Monoclinic Ru2O2BrCl3 from first principles

Ru2O2BrCl3 was built from OsOCl2 (Immm) by replacing 25% of the Cl by Br in an ordered pattern, then replacing Os by Ru.

r2SCAN+rVV10: meta-GGA DFT (VASP), gave the structure

Computing times, on virtual CPUs of a shared Intel Xeon server
Method | k-points | One run
r2SCAN+rVV10 (VASP) | 8×8×8 | 3.3 min on 16 CPUs
One run is the wall time to compute the 8-atom cell from scratch, at fixed geometry with those k-points, plus any analysis of its bands, orbitals and charges, which differs between methods.

The formation energy's elemental references include the Br2 molecule.

Formation energy (eV/atom): r2SCAN+rVV10 gives −0.947
Volume per atom (Å³): r2SCAN+rVV10 gives 18.77

It has no band gap in r2SCAN+rVV10. The hybrid HSE06 in the program VASP has no result, as it failed a test of convergence.

data_Ru2O2BrCl3
_symmetry_space_group_name_H-M 'C2'
_symmetry_Int_Tables_number 5
_cell_length_a 5.112
_cell_length_b 11.487
_cell_length_c 5.115
_cell_angle_alpha 90
_cell_angle_beta 91.19
_cell_angle_gamma 90
loop_
_atom_site_label
_atom_site_fract_x
_atom_site_fract_y
_atom_site_fract_z
O1 0 0.2482 0.5
O2 0 0.7482 0
Br1 0 0.901 0.5
Cl1 0 0.3876 0
Cl2 0 0.611 0.5
Cl3 0 0.1066 0
Ru1 0.2479 0.2487 0.2478

Ru has 1 Br at 2.51, 3 Cl at 2.39 to 2.41 and 2 O at 1.83 Å.